Relaxed structures: Fe3PtNi3

Films of Fe3PtNi3 with (100) faces were cut to different thicknesses. Each has the bulk's composition, and bare surfaces. The in-plane lattice was held at the bulk's, and all atoms relaxed.

The (100) surface of Fe3PtNi3 (I4mm), 3.8 Å film, spin-polarized, relaxed in r2SCAN (doubtful: the cell's symmetry or starting geometry may have kept it from a lower structure):
21
Lattice="2.6718 0 0 0 23.497 0 0 0 15.558" pbc="T T F"
Pt 1.336 5.113 6.001
Ni 1.336 7.888 6.507
Ni 1.336 2.213 6.586
Fe 1.336 18.698 6.635
Fe 1.336 11.312 6.653
Ni 1.336 14.79 6.657
Fe 1.336 22.258 6.65
Fe 0 0.589 7.779
Ni 0 3.802 7.779
Fe 0 6.331 7.779
Fe 0 9.451 7.779
Ni 0 13.067 7.779
Pt 0 16.749 7.779
Ni 0 20.436 7.779
Fe 1.336 11.312 8.905
Ni 1.336 14.79 8.901
Fe 1.336 18.698 8.923
Fe 1.336 22.258 8.908
Ni 1.336 2.213 8.972
Ni 1.336 7.888 9.051
Pt 1.336 5.113 9.557

The (100) surface of Fe3PtNi3 (I4mm), 3.8 Å film, spin-polarized, relaxed in PBEsol (doubtful: the cell's symmetry or starting geometry may have kept it from a lower structure):
21
Lattice="2.565 0 0 0 24.6401 0 0 0 15.558" pbc="T T F"
Pt 1.283 5.356 6.023
Ni 1.283 2.297 6.623
Ni 1.283 8.279 6.583
Fe 1.283 11.875 6.676
Ni 1.283 15.55 6.679
Fe 1.283 19.599 6.672
Fe 1.283 23.305 6.674
Fe 0 0.565 7.779
Ni 0 3.985 7.779
Fe 0 6.62 7.779
Fe 0 9.982 7.779
Ni 0 13.718 7.779
Pt 0 17.584 7.779
Ni 0 21.428 7.779
Ni 1.283 2.297 8.935
Fe 1.283 11.875 8.882
Ni 1.283 15.55 8.879
Fe 1.283 19.599 8.886
Fe 1.283 23.305 8.884
Ni 1.283 8.279 8.975
Pt 1.283 5.356 9.535

The (100) surface of Fe3PtNi3 (I4mm), 5.1 Å film, spin-polarized, relaxed in r2SCAN (doubtful: the cells may differ in a second way, such as a distortion that only some of them made, so their differences needn't come from the stated change):
28
Lattice="2.6718 0 0 0 23.497 0 0 0 16.8371" pbc="T T F"
Fe 1.336 18.819 5.783
Ni 1.336 14.516 5.852
Pt 0 16.662 6.238
Fe 1.336 22.107 6.549
Fe 1.336 11.54 6.731
Pt 1.336 5.114 6.99
Ni 1.336 2.346 7.123
Ni 0 20.208 7.223
Ni 1.336 7.802 7.261
Ni 0 13.404 7.468
Fe 0 0.349 7.753
Fe 0 9.799 7.947
Fe 1.336 18.147 8.082
Ni 1.336 15.415 8.16
Ni 0 3.666 8.677
Fe 0 6.398 8.755
Fe 1.336 21.547 8.89
Fe 1.336 12.097 9.084
Ni 1.336 1.656 9.369
Ni 1.336 8.459 9.614
Ni 0 19.55 9.576
Ni 0 14.095 9.714
Pt 0 16.863 9.847
Fe 0 23.288 10.106
Fe 0 10.359 10.288
Pt 1.336 4.913 10.599
Ni 0 2.768 10.985
Fe 0 7.071 11.054

The (100) surface of Fe3PtNi3 (I4mm), 5.1 Å film, spin-polarized, relaxed in PBEsol (doubtful: the cells may differ in a second way, such as a distortion that only some of them made, so their differences needn't come from the stated change):
28
Lattice="2.565 0 0 0 24.6401 0 0 0 16.8371" pbc="T T F"
Fe 1.283 19.708 5.915
Ni 1.283 15.407 5.97
Pt 0 17.553 6.404
Fe 1.283 23.116 6.657
Fe 1.283 12.116 6.762
Pt 1.283 5.343 6.985
Ni 1.283 2.3 7.135
Ni 1.283 8.25 7.198
Ni 0 21.174 7.326
Ni 0 14.047 7.446
Fe 0 0.255 7.776
Fe 0 10.321 7.883
Fe 1.283 19.085 8.195
Ni 1.283 16.126 8.271
Ni 0 3.806 8.566
Fe 0 6.765 8.642
Fe 1.283 22.641 8.954
Fe 1.283 12.575 9.061
Ni 1.283 1.727 9.391
Ni 1.283 8.854 9.511
Ni 0 20.57 9.639
Ni 0 14.62 9.702
Pt 0 17.663 9.852
Fe 0 24.436 10.075
Fe 0 10.796 10.18
Pt 1.283 5.233 10.433
Ni 0 3.087 10.867
Fe 0 7.388 10.922

The (100) surface of Fe3PtNi3 (I4mm), 6.4 Å film, spin-polarized, relaxed in r2SCAN (doubtful: the cell's symmetry or starting geometry may have kept it from a lower structure):
35
Lattice="2.6718 0 0 0 23.497 0 0 0 18.1161" pbc="T T F"
Ni 1.336 1.365 6.058
Pt 1.336 5.1 6.277
Ni 1.336 8.045 6.545
Fe 1.336 11.731 6.616
Ni 1.336 14.824 6.639
Fe 1.336 18.775 6.638
Fe 1.336 22.285 6.627
Ni 0 3.087 7.185
Fe 0 9.793 7.536
Pt 0 16.81 7.589
Fe 0 0.525 7.77
Ni 0 20.472 7.758
Fe 0 6.574 7.873
Ni 0 13.245 7.875
Ni 1.336 2.074 9.058
Pt 1.336 4.58 9.058
Ni 1.336 8.423 9.058
Fe 1.336 11.439 9.058
Ni 1.336 15.033 9.058
Fe 1.336 18.725 9.058
Fe 1.336 22.162 9.058
Fe 0 6.574 10.243
Ni 0 13.245 10.241
Fe 0 0.525 10.346
Ni 0 20.472 10.358
Pt 0 16.81 10.527
Fe 0 9.793 10.58
Ni 0 3.087 10.932
Fe 1.336 11.731 11.5
Ni 1.336 14.824 11.477
Fe 1.336 18.775 11.478
Fe 1.336 22.285 11.489
Ni 1.336 8.045 11.571
Pt 1.336 5.1 11.839
Ni 1.336 1.365 12.059

The (100) surface of Fe3PtNi3 (I4mm), 6.4 Å film, spin-polarized, relaxed in PBEsol (doubtful: the cell's symmetry or starting geometry may have kept it from a lower structure):
35
Lattice="2.565 0 0 0 24.6401 0 0 0 18.1161" pbc="T T F"
Ni 1.283 1.2 6.047
Pt 1.283 5.1 6.415
Ni 1.283 8.58 6.706
Fe 1.283 12.232 6.739
Ni 1.283 15.751 6.727
Fe 1.283 19.758 6.668
Fe 1.283 23.377 6.687
Ni 0 3.001 7.111
Pt 0 17.77 7.603
Fe 0 0.521 7.849
Fe 0 6.823 7.825
Fe 0 10.354 7.776
Ni 0 14.016 7.819
Ni 0 21.494 7.774
Ni 1.283 2.207 9.058
Pt 1.283 4.759 9.058
Ni 1.283 8.617 9.058
Fe 1.283 12.238 9.058
Ni 1.283 15.856 9.058
Fe 1.283 19.7 9.058
Fe 1.283 23.229 9.058
Fe 0 0.521 10.267
Fe 0 6.823 10.291
Fe 0 10.354 10.34
Ni 0 14.016 10.297
Ni 0 21.494 10.342
Pt 0 17.77 10.513
Ni 0 3.001 11.005
Ni 1.283 8.58 11.41
Fe 1.283 12.232 11.377
Ni 1.283 15.751 11.389
Fe 1.283 19.758 11.448
Fe 1.283 23.377 11.429
Pt 1.283 5.1 11.702
Ni 1.283 1.2 12.069
